Relaxed structures: CaReF6

A uniaxial stress strained CaReF6 along [0001]. Positive strain is tensile. The atoms and the rest of the lattice relaxed, so that the only stress is the imposed one.

CaReF6 (R-3), spin-polarized, relaxed in PBEsol (GPAW) (doubtful):
{"group": "R-3", "cell": {"a": 5.72, "c": 14.602}, "sites": [["Ca", "3a", 0, 0, 0], ["F", "18f", 0.0245, 0.5889, 0.2442], ["Re", "3b", 0, 0, 0.5]]}

CaReF6 (R-3), -2.4% uniaxial strain along [0001], spin-polarized, relaxed in r2SCAN (VASP) (doubtful: it relaxed to a cell whose proportions differ from the given one's by over 8%):
{"group": "R-3", "cell": {"a": 5.442, "c": 14.75}, "sites": [["Ca", "3a", 0, 0, 0], ["F", "18f", 0.0254, 0.7194, 0.5776], ["Re", "3b", 0, 0, 0.5]]}

CaReF6 (R-3), -2.4% uniaxial strain along [0001], other dimensions held, spin-polarized, relaxed in PBEsol (GPAW):
{"group": "R-3", "cell": {"a": 5.725, "c": 14.248}, "sites": [["Ca", "3a", 0, 0, 0], ["F", "18f", 0.0263, 0.426, 0.245], ["Re", "3b", 0, 0, 0.5]]}
